Relaxed structures from a DFT study of C on Y's site in Y2O3 (Ia-3)

They can include metastable forms and reference structures, such as a clean host or a free molecule. Learned potentials proposed many of the starting structures, and made any amorphous part.

A periodic cell (CO48Y31, charge +1), relaxed in r2SCAN:
80
Lattice="0 0 -10.6087 0 10.6087 0 10.6087 0 0" pbc="T T T"
Y 10.599 5.27 -10.607
Y 7.942 7.635 -10.592
Y 2.795 8.167 -10.606
Y 2.68 3.023 -10.516
O 3.805 1.373 -9.576
O 6.788 3.898 -9.586
O 1.358 10.066 -9.64
O 1.461 6.796 -9.543
O 8.964 9.096 -9.388
O 1.074 3.863 -9.201
O 6.317 6.773 -9.238
O 4.162 9.072 -9.2
O 6.63 0.99 -9.135
O 9.38 1.707 -9.097
O 3.911 4.264 -9.126
O 9.24 6.286 -9.102
Y 5.343 2.641 -8.327
Y 10.474 7.93 -8.331
Y 8.347 0.043 -8.017
Y 7.606 5.258 -7.964
Y 3.033 0.066 -7.925
Y 2.295 5.337 -7.927
Y 10.578 2.657 -7.617
Y 5.33 7.947 -7.599
O 1.388 1.001 -6.798
O 9.229 4.28 -6.762
O 3.929 6.355 -6.785
O 6.703 9.569 -6.813
O 4.249 1.482 -6.721
O 6.345 3.786 -6.684
O 1.028 6.823 -6.68
O 9.636 9.133 -6.65
O 6.814 6.67 -6.351
O 9.165 1.384 -6.256
O 1.512 3.954 -6.321
O 3.791 9.241 -6.337
Y 10.592 0.012 -5.278
Y 2.662 2.332 -5.326
Y 7.965 2.991 -5.291
Y 5.317 5.292 -5.306
Y 10.608 5.318 -5.308
Y 2.655 7.595 -5.291
Y 7.964 8.317 -5.334
Y 5.358 10.605 -5.34
O 6.788 1.374 -4.274
O 3.824 3.904 -4.262
O 9.137 6.719 -4.233
O 1.514 9.202 -4.154
O 6.33 9.086 -3.964
O 3.955 1.035 -3.854
O 1.123 1.498 -3.854
O 9.575 3.835 -3.916
O 4.241 6.754 -3.924
O 6.694 4.266 -3.801
O 1.359 6.345 -3.758
O 9.229 9.545 -3.809
Y 5.333 2.643 -2.999
Y 10.54 7.943 -3.002
Y 2.413 10.603 -2.792
Y 2.985 5.235 -2.664
Y 7.606 0.001 -2.645
Y 8.295 5.318 -2.644
Y 5.326 7.925 -2.353
Y 10.508 2.651 -2.346
O 9.089 1.227 -1.701
O 1.396 4.114 -1.458
O 6.679 6.336 -1.512
O 3.866 9.494 -1.505
O 6.254 1.433 -1.384
O 4.243 3.766 -1.367
O 9.618 6.838 -1.353
O 3.816 6.62 -1.055
O 6.754 9.199 -1.057
O 1.01 9.41 -1.138
O 9.11 3.989 -1.035
O 1.418 0.969 -0.743
C 1.203 10.391 -0.273
Y 8.003 2.261 -0.028
Y 5.352 5.252 -0.023
Y 5.316 10.591 -0.007

A periodic cell (CO48Y31, charge -1), relaxed in r2SCAN:
80
Lattice="0 0 -10.6087 0 10.6087 0 10.6087 0 0" pbc="T T T"
Y 2.608 8.312 -10.58
Y 2.657 3.025 -10.51
C 0.563 1.406 -9.828
O 3.863 1.376 -9.627
O 9.863 1.482 -9.585
O 6.798 3.89 -9.623
O 1.491 6.645 -9.611
O 8.905 9.065 -9.377
O 6.327 6.749 -9.255
O 6.803 1.06 -9.166
O 1.029 3.926 -9.198
O 9.223 6.263 -9.176
O 4.324 9.136 -9.236
O 3.919 4.233 -9.109
O 1.505 9.332 -8.918
Y 5.349 2.618 -8.336
Y 10.574 7.974 -8.341
Y 2.929 0.011 -8.011
Y 2.291 5.341 -7.971
Y 7.628 5.269 -8.008
Y 8.305 10.525 -7.979
Y 0.141 2.618 -7.605
Y 5.312 7.952 -7.645
O 9.252 4.223 -6.839
O 3.936 6.34 -6.817
O 6.701 9.561 -6.827
O 1.409 1.023 -6.66
O 4.271 1.512 -6.696
O 6.361 3.789 -6.716
O 1.029 6.765 -6.701
O 9.589 9.107 -6.629
O 9.17 1.38 -6.451
O 6.806 6.652 -6.381
O 3.815 9.214 -6.373
O 1.517 3.89 -6.346
Y 7.969 2.966 -5.351
Y 2.648 7.592 -5.352
Y 2.675 2.267 -5.259
Y 5.309 5.288 -5.329
Y 10.597 5.293 -5.344
Y 7.954 8.266 -5.321
Y 5.283 10.582 -5.349
Y 10.58 10.593 -5.282
O 6.774 1.355 -4.338
O 3.818 3.91 -4.261
O 9.098 6.644 -4.303
O 1.505 9.219 -4.32
O 9.565 3.802 -3.97
O 6.308 9.058 -3.986
O 4.246 6.771 -3.949
O 3.921 0.984 -3.816
O 1.091 1.434 -3.774
O 6.685 4.226 -3.85
O 1.369 6.304 -3.837
O 9.214 9.521 -3.818
Y 5.292 2.621 -3.025
Y 0 7.926 -2.995
Y 8.28 5.305 -2.684
Y 2.285 10.449 -2.677
Y 7.576 10.574 -2.711
Y 2.986 5.287 -2.648
Y 10.518 2.661 -2.345
Y 5.284 7.935 -2.318
O 8.987 1.294 -1.849
O 1.408 4.163 -1.482
O 6.651 6.308 -1.54
O 1.236 8.919 -1.532
O 3.963 9.588 -1.498
O 6.264 1.466 -1.407
O 4.244 3.773 -1.379
O 9.543 6.788 -1.421
O 9.094 3.969 -1.058
O 6.797 9.194 -1.091
O 3.811 6.66 -1.045
O 0.941 1.422 -0.466
Y 7.94 2.27 -0.167
Y 0.002 5.322 -0.034
Y 5.305 5.284 -0.03
Y 7.956 7.6 -0.012
Y 5.339 10.564 -0.009

A periodic cell (CO48Y31, charge -3), relaxed in r2SCAN:
80
Lattice="0 0 -10.6087 0 10.6087 0 10.6087 0 0" pbc="T T T"
Y 7.937 7.609 -10.605
Y 2.613 3.073 -10.492
Y 2.538 8.417 -10.539
C 1.972 0.669 -10.402
O 4.009 1.512 -9.729
O 6.763 3.913 -9.604
O 1.455 6.628 -9.612
O 8.885 9.053 -9.356
O 1.001 3.881 -9.205
O 9.178 6.227 -9.167
O 6.309 6.773 -9.236
O 4.322 9.162 -9.248
O 6.669 0.999 -9.148
O 9.355 1.698 -9.113
O 3.904 4.292 -9.084
O 1.511 9.162 -8.655
Y 5.34 2.626 -8.344
Y 10.502 7.923 -8.274
Y 2.859 0.105 -8.186
Y 8.33 0.02 -8.021
Y 2.252 5.335 -7.959
Y 7.582 5.271 -7.985
Y 10.593 2.62 -7.649
Y 5.286 8.01 -7.632
O 1.353 1.057 -6.755
O 9.198 4.257 -6.78
O 3.902 6.352 -6.824
O 6.68 9.588 -6.807
O 4.224 1.516 -6.738
O 6.333 3.796 -6.688
O 0.978 6.728 -6.666
O 9.551 9.107 -6.618
O 6.769 6.671 -6.366
O 9.12 1.381 -6.28
O 1.492 3.92 -6.328
O 3.824 9.214 -6.336
Y 2.62 7.616 -5.376
Y 5.261 10.602 -5.366
Y 2.629 2.274 -5.313
Y 7.94 2.982 -5.303
Y 5.267 5.297 -5.332
Y 10.585 5.265 -5.306
Y 7.926 8.302 -5.322
Y 10.586 10.597 -5.313
O 6.743 1.383 -4.299
O 3.78 3.922 -4.264
O 9.058 6.636 -4.291
O 1.463 9.201 -4.347
O 4.224 6.785 -3.956
O 6.308 9.097 -3.973
O 1.06 1.448 -3.854
O 9.553 3.78 -3.91
O 3.898 1.018 -3.836
O 6.644 4.256 -3.827
O 1.349 6.309 -3.832
O 9.202 9.537 -3.82
Y 5.262 2.632 -3
Y 10.583 7.935 -3.016
Y 7.599 0.005 -2.682
Y 8.263 5.292 -2.653
Y 2.306 10.439 -2.683
Y 2.97 5.327 -2.632
Y 10.553 2.623 -2.32
Y 5.287 7.937 -2.333
O 9.098 1.214 -1.709
O 1.217 8.868 -1.564
O 4.003 9.542 -1.589
O 1.37 4.211 -1.492
O 6.642 6.307 -1.516
O 6.295 1.468 -1.429
O 4.237 3.83 -1.39
O 9.519 6.789 -1.414
O 9.098 3.957 -1.06
O 6.813 9.197 -1.102
O 1.659 1.228 -0.956
O 3.79 6.697 -1.029
Y 5.312 10.588 -0.05
Y 7.988 2.268 -0.047
Y 5.268 5.317 -0.01
Y 10.582 5.321 -0.025

A periodic cell (CO48Y31, charge -2, atomic moments summing to 0.5 μB), relaxed in r2SCAN:
80
Lattice="0 0 -10.6087 0 10.6087 0 10.6087 0 0" pbc="T T T"
Y 2.607 8.309 -10.595
C 0.393 1.432 -9.709
O 3.845 1.365 -9.567
O 6.802 3.899 -9.616
O 1.499 6.634 -9.617
O 9.674 1.514 -9.476
O 8.931 9.073 -9.391
O 4.322 9.127 -9.25
O 6.767 1.056 -9.18
O 1.023 3.892 -9.196
O 9.23 6.263 -9.165
O 6.352 6.76 -9.247
O 3.927 4.224 -9.144
O 1.514 9.318 -8.918
Y 5.333 2.621 -8.34
Y 10.584 7.966 -8.34
Y 2.302 5.304 -7.999
Y 7.635 5.264 -8
Y 8.315 10.543 -8.005
Y 2.93 10.606 -7.997
Y 5.319 7.946 -7.656
Y 0.133 2.624 -7.563
O 6.716 9.544 -6.85
O 9.247 4.236 -6.81
O 3.947 6.321 -6.832
O 1.414 1.015 -6.664
O 4.279 1.507 -6.706
O 6.367 3.78 -6.71
O 1.041 6.75 -6.71
O 9.589 9.103 -6.645
O 9.157 1.377 -6.425
O 6.811 6.645 -6.375
O 3.832 9.202 -6.388
O 1.525 3.894 -6.335
Y 2.653 7.591 -5.359
Y 5.312 10.579 -5.382
Y 2.672 2.252 -5.271
Y 7.965 2.964 -5.318
Y 0.003 5.298 -5.328
Y 5.313 5.271 -5.327
Y 7.971 8.263 -5.331
Y 10.597 10.582 -5.273
O 6.767 1.352 -4.332
O 3.809 3.902 -4.27
O 9.112 6.648 -4.297
O 1.498 9.206 -4.35
O 9.58 3.807 -3.956
O 4.261 6.765 -3.96
O 6.326 9.055 -4.001
O 3.938 0.933 -3.912
O 1.058 1.428 -3.831
O 6.679 4.22 -3.83
O 1.385 6.318 -3.84
O 9.215 9.515 -3.816
Y 5.226 2.587 -3.003
Y 0.032 7.955 -2.988
Y 8.297 5.298 -2.676
Y 2.374 10.505 -2.67
Y 7.578 10.578 -2.714
Y 3 5.298 -2.647
Y 10.556 2.638 -2.337
Y 5.308 7.927 -2.332
O 8.989 1.296 -1.857
O 1.409 4.205 -1.493
O 6.676 6.317 -1.532
O 1.247 8.972 -1.529
O 3.99 9.533 -1.525
O 6.261 1.456 -1.42
O 4.305 3.86 -1.394
O 9.564 6.793 -1.416
O 9.104 3.969 -1.054
O 3.822 6.676 -1.051
O 6.804 9.2 -1.091
O 0.762 1.542 -0.322
Y 7.914 2.289 -0.186
Y 2.687 2.951 -0.016
Y 0.015 5.298 -0.024
Y 5.304 5.303 -0.02
Y 7.971 7.606 -0.013
Y 5.292 10.584 -0.037

A periodic cell (CO48Y31, atomic moments summing to 0.7 μB), relaxed in r2SCAN:
80
Lattice="0 0 -10.6087 0 10.6087 0 10.6087 0 0" pbc="T T T"
Y 0.006 5.279 -10.599
Y 7.942 7.624 -10.585
Y 2.654 2.962 -10.537
O 3.837 1.371 -9.562
O 6.78 3.905 -9.586
O 1.484 6.778 -9.555
O 1.408 9.959 -9.631
O 8.917 9.092 -9.364
O 1.071 3.845 -9.202
O 6.323 6.759 -9.23
O 4.212 9.071 -9.219
O 6.637 0.996 -9.133
O 9.352 1.737 -9.071
O 3.901 4.243 -9.129
O 9.261 6.3 -9.091
Y 10.516 7.991 -8.374
Y 5.334 2.635 -8.322
Y 3.003 0.047 -7.981
Y 8.34 0.053 -8.004
Y 7.617 5.261 -7.965
Y 2.298 5.332 -7.941
Y 10.583 2.659 -7.603
Y 5.333 7.952 -7.606
O 1.388 1.007 -6.8
O 3.934 6.349 -6.792
O 6.701 9.573 -6.803
O 4.244 1.472 -6.722
O 6.356 3.786 -6.681
O 9.231 4.285 -6.748
O 1.032 6.835 -6.693
O 9.651 9.139 -6.656
O 3.783 9.233 -6.365
O 1.515 3.961 -6.316
O 6.821 6.67 -6.349
O 9.165 1.388 -6.241
Y 10.607 0.012 -5.272
Y 2.665 2.318 -5.324
Y 7.973 2.995 -5.274
Y 0.003 5.334 -5.299
Y 5.319 5.291 -5.309
Y 2.653 7.605 -5.296
Y 7.98 8.321 -5.333
Y 5.331 10.599 -5.338
O 6.775 1.373 -4.285
O 3.823 3.909 -4.263
O 9.145 6.729 -4.22
O 1.518 9.212 -4.174
O 6.334 9.079 -3.97
O 1.116 1.502 -3.862
O 9.592 3.837 -3.903
O 4.248 6.756 -3.933
O 3.945 1.035 -3.843
O 6.698 4.269 -3.796
O 1.364 6.36 -3.757
O 9.234 9.553 -3.806
Y 5.324 2.638 -3.002
Y 10.568 7.983 -2.954
Y 7.599 0.002 -2.654
Y 2.984 5.248 -2.653
Y 2.389 10.601 -2.72
Y 8.315 5.318 -2.635
Y 10.529 2.628 -2.321
Y 5.331 7.919 -2.349
O 9.056 1.251 -1.721
O 1.399 4.128 -1.458
O 6.679 6.322 -1.503
O 3.924 9.502 -1.527
O 6.248 1.436 -1.388
O 4.235 3.761 -1.368
O 9.609 6.83 -1.344
O 1.033 9.346 -1.214
O 3.81 6.636 -1.061
O 6.777 9.193 -1.064
O 9.121 3.99 -1.019
O 1.479 0.962 -0.767
C 0.959 10.392 -0.264
Y 7.995 2.268 -0.03
Y 5.32 5.257 -0.015
Y 2.749 8.242 -0.023
Y 5.325 10.581 -0.006

A periodic cell (CO48Y31, charge -5), relaxed in r2SCAN:
80
Lattice="0 0 -10.6087 0 10.6087 0 10.6087 0 0" pbc="T T T"
Y 2.694 3.033 -10.595
Y 5.295 5.344 -10.565
Y 7.938 7.645 -10.603
Y 2.547 8.359 -10.574
O 1.456 6.621 -9.578
O 6.784 3.926 -9.546
O 3.827 1.492 -9.351
O 8.913 9.082 -9.372
O 6.583 1.015 -9.168
O 0.997 3.836 -9.188
O 6.345 6.811 -9.196
O 4.284 9.198 -9.244
O 9.307 1.687 -9.081
O 9.184 6.251 -9.126
O 3.956 4.32 -9.027
O 1.491 9.262 -8.785
Y 5.322 2.639 -8.268
Y 10.525 7.958 -8.29
Y 2.925 0.009 -7.985
Y 8.26 0.015 -8.045
Y 2.25 5.293 -7.961
Y 7.587 5.277 -7.942
Y 10.54 2.63 -7.636
Y 5.266 7.99 -7.643
O 1.313 1.046 -6.802
O 3.889 6.344 -6.798
O 6.658 9.544 -6.818
O 4.257 1.516 -6.651
O 9.174 4.241 -6.748
O 0.963 6.723 -6.676
O 6.334 3.802 -6.621
O 9.51 9.095 -6.638
O 3.792 9.208 -6.356
O 9.033 1.365 -6.279
O 1.461 3.911 -6.335
O 6.731 6.66 -6.335
Y 2.588 7.587 -5.353
Y 2.59 2.255 -5.312
Y 10.571 5.226 -5.272
Y 5.256 5.259 -5.258
Y 7.911 8.282 -5.314
Y 5.279 10.595 -5.341
Y 10.534 10.601 -5.303
Y 7.903 2.966 -5.201
O 1.353 9.146 -4.434
O 9.028 6.605 -4.289
O 6.679 1.369 -4.237
O 3.705 3.905 -4.225
O 3.843 0.911 -4.004
O 0.985 1.457 -3.969
O 6.306 9.071 -3.962
O 9.552 3.765 -3.88
O 1.345 6.292 -3.862
O 4.217 6.794 -3.928
O 6.611 4.254 -3.771
O 9.156 9.529 -3.811
Y 10.557 7.903 -3.047
Y 4.996 2.499 -2.866
Y 2.321 10.434 -2.659
Y 7.568 0.007 -2.628
Y 8.272 5.223 -2.614
Y 2.968 5.376 -2.587
Y 5.319 7.927 -2.288
Y 0.086 2.47 -2.187
O 9.071 1.181 -1.668
O 1.271 8.659 -1.625
O 1.388 4.305 -1.471
O 6.676 6.314 -1.466
O 3.976 9.412 -1.549
O 3.354 1.499 -1.439
O 6.289 1.497 -1.396
O 4.332 4.015 -1.383
O 9.504 6.771 -1.398
O 6.774 9.224 -1.073
O 9.108 3.927 -0.998
O 3.815 6.704 -0.963
C 1.801 1.165 -0.945
Y 4.996 0.182 -0.133
Y 7.957 2.255 -0.034
Y 10.584 5.288 -0.006

A periodic cell (CO48Y31, charge -4, atomic moments summing to 0.6 μB), relaxed in r2SCAN:
80
Lattice="0 0 -10.6087 0 10.6087 0 10.6087 0 0" pbc="T T T"
Y 2.702 3.089 -10.574
Y 5.311 5.33 -10.576
Y 10.577 5.282 -10.603
Y 7.94 7.641 -10.592
Y 2.572 8.302 -10.573
O 6.773 3.912 -9.55
O 1.46 6.617 -9.573
O 3.776 1.443 -9.397
O 8.91 9.088 -9.372
O 6.578 1.002 -9.154
O 1.006 3.836 -9.179
O 6.344 6.794 -9.197
O 4.292 9.159 -9.228
O 9.302 1.698 -9.077
O 9.19 6.264 -9.119
O 3.949 4.31 -9.034
O 1.491 9.32 -8.877
Y 5.301 2.625 -8.275
Y 10.543 7.985 -8.312
Y 8.271 0.016 -8.032
Y 2.939 10.588 -7.951
Y 2.247 5.296 -7.945
Y 7.592 5.264 -7.948
Y 10.545 2.631 -7.629
Y 5.283 7.971 -7.625
O 1.322 1.039 -6.8
O 3.897 6.331 -6.791
O 6.667 9.541 -6.809
O 4.256 1.502 -6.658
O 9.178 4.242 -6.744
O 0.972 6.74 -6.681
O 6.325 3.792 -6.631
O 9.528 9.098 -6.64
O 9.051 1.365 -6.274
O 1.465 3.914 -6.323
O 6.75 6.65 -6.333
O 3.8 9.197 -6.339
Y 2.596 2.256 -5.308
Y 10.572 5.245 -5.28
Y 5.262 5.269 -5.268
Y 2.596 7.576 -5.345
Y 7.923 8.283 -5.309
Y 5.289 10.589 -5.336
Y 10.54 10.601 -5.3
Y 7.915 2.961 -5.224
O 1.374 9.149 -4.422
O 9.038 6.613 -4.278
O 6.699 1.367 -4.241
O 3.724 3.907 -4.236
O 3.877 0.937 -3.971
O 1.001 1.456 -3.963
O 6.306 9.069 -3.95
O 9.548 3.775 -3.883
O 1.346 6.298 -3.85
O 4.222 6.791 -3.922
O 6.603 4.22 -3.761
O 9.165 9.527 -3.802
Y 10.566 7.909 -3.018
Y 5.083 2.544 -2.919
Y 2.32 10.414 -2.713
Y 8.267 5.245 -2.618
Y 2.972 5.353 -2.603
Y 7.564 10.607 -2.631
Y 5.306 7.932 -2.284
Y 0.019 2.517 -2.229
O 9.04 1.208 -1.686
O 1.277 8.719 -1.598
O 1.386 4.307 -1.468
O 6.67 6.324 -1.477
O 3.953 9.436 -1.513
O 3.134 1.472 -1.405
O 6.246 1.483 -1.389
O 4.324 3.971 -1.379
O 9.509 6.773 -1.387
C 1.741 1.287 -1.069
O 9.095 3.937 -1.007
O 3.82 6.681 -0.978
O 6.753 9.233 -1.044
Y 5.09 0.105 -0.079
Y 7.951 2.259 -0.029

A periodic cell (CO48Y31, charge +1), relaxed in r2SCAN:
80
Lattice="0 0 -10.6087 0 10.6087 0 10.6087 0 0" pbc="T T T"
Y 5.316 5.28 -10.584
Y 7.965 7.593 -10.589
O 6.82 3.925 -9.55
O 9.211 9.236 -9.578
O 1.518 6.783 -9.543
O 4.415 8.96 -9.385
O 9.566 1.511 -9.281
O 1.011 3.886 -9.267
O 6.387 6.752 -9.224
O 6.61 1.048 -9.117
O 2.774 1.134 -9.057
O 3.915 4.107 -9.119
O 9.277 6.371 -9.094
O 1.491 9.901 -8.897
C 1.955 0.412 -8.385
Y 0.015 7.928 -8.269
Y 5.355 2.67 -8.174
Y 8.329 0.003 -7.972
Y 2.333 5.297 -7.963
Y 7.625 5.337 -7.948
Y 10.567 2.739 -7.677
Y 5.271 8.01 -7.601
O 1.472 0.817 -7.24
O 9.264 4.275 -6.812
O 3.941 6.276 -6.815
O 6.744 9.582 -6.825
O 6.426 3.835 -6.693
O 1.055 6.759 -6.687
O 9.588 9.113 -6.706
O 4.434 1.675 -6.522
O 9.225 1.382 -6.387
O 1.502 3.846 -6.404
O 6.805 6.691 -6.337
O 3.994 9.069 -6.129
Y 5.295 10.601 -5.363
Y 2.771 2.328 -5.324
Y 7.989 2.981 -5.299
Y 0.034 5.292 -5.294
Y 5.339 5.3 -5.306
Y 2.703 7.589 -5.303
Y 7.96 8.291 -5.32
Y 0.013 10.537 -5.301
O 6.862 1.375 -4.253
O 3.82 3.911 -4.254
O 9.156 6.685 -4.27
O 1.499 9.2 -4.261
O 1.07 1.476 -4.049
O 9.583 3.81 -3.943
O 4.292 6.738 -3.905
O 6.413 9.094 -3.911
O 3.947 1.041 -3.792
O 6.708 4.243 -3.814
O 1.396 6.309 -3.776
O 9.285 9.583 -3.838
Y 5.33 2.62 -2.997
Y 0.032 7.938 -2.991
Y 8.31 5.309 -2.668
Y 2.344 10.595 -2.699
Y 7.622 10.601 -2.695
Y 3.031 5.28 -2.643
Y 0.014 2.658 -2.369
Y 5.336 7.923 -2.344
O 9.248 1.056 -1.538
O 1.393 4.243 -1.474
O 6.692 6.325 -1.48
O 3.971 9.57 -1.526
O 6.346 1.452 -1.368
O 9.559 6.815 -1.381
O 4.253 3.749 -1.347
O 1.071 9.118 -1.327
O 1.507 1.383 -1.118
O 9.14 3.933 -1.062
O 3.82 6.666 -1.035
O 6.841 9.219 -1.026
Y 10.564 0.036 -0.118
Y 7.934 2.334 -0.021
Y 2.563 3.005 -0.016
Y 0.01 5.355 -0.035
Y 2.766 8.297 -0.012
Y 5.404 10.457 -0.005

A periodic cell (CO48Y31, charge -1), relaxed in r2SCAN:
80
Lattice="0 0 -10.6087 0 10.6087 0 10.6087 0 0" pbc="T T T"
Y 0.037 0.134 -10.591
Y 5.309 5.319 -10.583
Y 7.967 7.628 -10.591
Y 2.745 8.296 -10.599
Y 5.291 10.576 -10.548
O 4.014 1.528 -9.833
O 6.782 3.921 -9.582
O 1.494 6.764 -9.539
O 9.229 9.247 -9.544
O 4.4 8.913 -9.377
O 9.45 1.568 -9.259
O 1.025 3.865 -9.261
O 6.408 6.769 -9.215
O 6.705 1.008 -9.102
O 3.907 4.292 -9.12
O 9.259 6.336 -9.103
O 1.447 9.724 -8.702
C 1.353 0.374 -8.361
Y 5.255 2.579 -8.327
Y 10.586 7.888 -8.242
Y 8.316 -0.001 -7.964
Y 2.313 5.296 -7.962
Y 7.6 5.287 -7.962
Y 0.004 2.656 -7.71
Y 5.264 8.009 -7.595
O 1.369 0.648 -7.086
O 9.277 4.243 -6.837
O 3.915 6.299 -6.797
O 6.734 9.571 -6.811
O 6.404 3.819 -6.705
O 1.034 6.737 -6.664
O 9.571 9.077 -6.66
O 4.391 1.666 -6.549
O 9.216 1.359 -6.367
O 1.507 3.814 -6.401
O 6.803 6.672 -6.336
O 4.016 9.057 -6.087
Y 5.297 0.008 -5.368
Y 2.762 2.305 -5.313
Y 7.971 2.972 -5.336
Y 0.025 5.261 -5.296
Y 5.321 5.274 -5.336
Y 2.693 7.596 -5.292
Y 7.94 8.278 -5.299
Y 10.596 10.525 -5.254
O 6.859 1.375 -4.261
O 3.806 3.903 -4.267
O 9.15 6.668 -4.259
O 1.493 9.197 -4.214
O 1.058 1.471 -4.027
O 9.566 3.797 -3.947
O 4.294 6.74 -3.908
O 6.4 9.112 -3.91
O 3.946 1.044 -3.781
O 6.702 4.248 -3.826
O 1.382 6.317 -3.786
O 9.268 9.545 -3.797
Y 5.338 2.63 -2.985
Y 0.032 7.938 -2.955
Y 8.3 5.302 -2.661
Y 2.339 10.6 -2.655
Y 3.03 5.295 -2.648
Y 7.624 10.601 -2.648
Y 0.016 2.66 -2.352
Y 5.332 7.961 -2.327
O 9.277 1.048 -1.493
O 1.376 4.271 -1.523
O 6.7 6.347 -1.485
O 3.939 9.544 -1.532
O 6.383 1.463 -1.409
O 4.292 3.844 -1.401
O 9.562 6.804 -1.373
O 1.053 9.152 -1.28
O 1.5 1.408 -1.125
O 9.135 3.932 -1.065
O 6.848 9.215 -1.053
O 3.8 6.691 -1.04
Y 7.905 2.327 -0.029
Y 2.681 2.981 -0.006
Y 0.018 5.324 -0.031

A periodic cell (CO48Y31, charge -3), relaxed in r2SCAN:
80
Lattice="0 0 -10.6087 0 10.6087 0 10.6087 0 0" pbc="T T T"
Y 0.022 5.338 -10.6
Y 5.302 5.373 -10.567
Y 8 7.643 -10.576
Y 2.695 8.382 -10.531
Y 5.298 10.593 -10.55
Y 0.075 0.191 -10.419
O 4.018 1.556 -9.828
O 6.776 3.961 -9.586
O 9.198 9.276 -9.574
O 1.513 6.746 -9.544
O 4.469 8.895 -9.398
O 9.372 1.722 -9.306
O 1.06 3.82 -9.259
O 6.439 6.782 -9.204
O 6.709 1.015 -9.105
O 3.918 4.319 -9.115
O 9.292 6.379 -9.096
O 1.528 9.749 -8.923
Y 5.281 2.592 -8.327
Y 0.075 8.088 -8.199
Y 8.363 0 -7.956
Y 2.292 5.304 -7.96
Y 7.655 5.306 -7.959
C 0.776 10.592 -7.951
Y 0.067 2.522 -7.712
Y 5.278 8.015 -7.591
O 1.523 0.87 -7.008
O 9.293 4.229 -6.821
O 3.917 6.289 -6.801
O 6.704 9.594 -6.816
O 6.44 3.828 -6.715
O 1.061 6.787 -6.657
O 9.366 8.89 -6.615
O 4.468 1.715 -6.521
O 1.513 3.865 -6.374
O 9.196 1.335 -6.343
O 6.775 6.649 -6.331
O 4.014 9.054 -6.093
Y 0.078 10.417 -5.5
Y 5.295 0.016 -5.369
Y 2.697 2.228 -5.388
Y 7.998 2.967 -5.34
Y 5.303 5.235 -5.35
Y 0.021 5.271 -5.316
Y 2.715 7.582 -5.283
Y 7.879 8.244 -5.239
O 6.852 1.383 -4.257
O 3.775 3.887 -4.277
O 9.134 6.65 -4.239
O 1.508 9.175 -4.24
O 1.029 1.44 -4.009
O 9.57 3.807 -3.939
O 4.32 6.732 -3.9
O 6.345 9.151 -3.875
O 3.912 1.028 -3.793
O 6.696 4.245 -3.828
O 1.384 6.324 -3.791
O 9.267 9.528 -3.822
Y 5.305 2.62 -3.024
Y 0.02 7.973 -2.959
Y 7.663 0 -2.656
Y 3.026 5.305 -2.653
Y 8.299 5.305 -2.654
Y 2.274 10.607 -2.655
Y 0.017 2.635 -2.347
Y 5.304 7.991 -2.287
O 9.264 1.079 -1.489
O 1.383 4.284 -1.52
O 6.696 6.366 -1.48
O 3.912 9.584 -1.514
O 6.346 1.458 -1.436
O 4.319 3.876 -1.409
O 9.57 6.803 -1.369
O 1.027 9.17 -1.301
O 1.509 1.434 -1.071
O 9.133 3.96 -1.069
O 6.853 9.224 -1.054
O 3.778 6.722 -1.032
Y 7.879 2.366 -0.07
Y 2.714 3.028 -0.025

A periodic cell (CO48Y31, charge -2, atomic moments summing to 0.6 μB), relaxed in r2SCAN:
80
Lattice="0 0 -10.6087 0 10.6087 0 10.6087 0 0" pbc="T T T"
Y 5.293 5.337 -10.585
Y 7.966 7.627 -10.591
Y 2.727 8.332 -10.556
Y 5.305 10.574 -10.551
Y 0.053 0.172 -10.476
O 4.037 1.542 -9.855
O 6.766 3.939 -9.593
O 9.191 9.255 -9.552
O 1.499 6.752 -9.548
O 4.443 8.899 -9.383
O 9.367 1.683 -9.298
O 1.032 3.857 -9.266
O 6.417 6.762 -9.213
O 6.698 1.012 -9.11
O 3.905 4.299 -9.119
O 9.266 6.348 -9.116
O 1.452 9.683 -8.725
C 1.154 0.365 -8.294
Y 5.264 2.585 -8.336
Y 10.607 7.931 -8.248
Y 8.337 0.02 -7.976
Y 2.296 5.288 -7.962
Y 7.627 5.28 -7.966
Y 0.05 2.556 -7.734
Y 5.285 8.006 -7.591
O 1.452 0.674 -6.964
O 9.287 4.227 -6.837
O 3.915 6.298 -6.806
O 6.753 9.575 -6.817
O 6.418 3.822 -6.714
O 1.044 6.745 -6.666
O 9.569 9.069 -6.651
O 4.447 1.671 -6.543
O 9.201 1.353 -6.356
O 1.522 3.809 -6.403
O 6.809 6.663 -6.336
O 4.046 9.038 -6.075
Y 5.316 0 -5.365
Y 2.741 2.24 -5.364
Y 7.985 2.977 -5.342
Y 0.033 5.244 -5.316
Y 5.31 5.258 -5.348
Y 2.695 7.598 -5.289
Y 7.951 8.276 -5.298
Y 0.019 10.531 -5.285
O 6.867 1.373 -4.262
O 3.792 3.88 -4.288
O 9.16 6.664 -4.265
O 1.505 9.195 -4.201
O 1.051 1.464 -4.001
O 9.57 3.793 -3.945
O 4.297 6.729 -3.911
O 6.404 9.105 -3.905
O 3.936 1.021 -3.792
O 6.693 4.246 -3.832
O 1.385 6.317 -3.789
O 9.277 9.542 -3.8
Y 5.32 2.62 -3.012
Y 0.035 7.949 -2.952
Y 3.029 5.286 -2.659
Y 8.298 5.308 -2.678
Y 2.32 10.6 -2.631
Y 7.641 10.598 -2.646
Y 0.013 2.65 -2.336
Y 5.314 7.963 -2.32
O 9.27 1.06 -1.485
O 1.377 4.275 -1.519
O 6.69 6.348 -1.494
O 3.931 9.552 -1.518
O 6.355 1.444 -1.435
O 4.298 3.847 -1.411
O 9.56 6.804 -1.376
O 1.044 9.165 -1.266
O 1.501 1.418 -1.1
O 9.124 3.953 -1.083
O 6.846 9.209 -1.063
O 3.776 6.702 -1.037
Y 7.873 2.358 -0.073
Y 2.684 2.986 -0.002
Y 0.014 5.318 -0.019
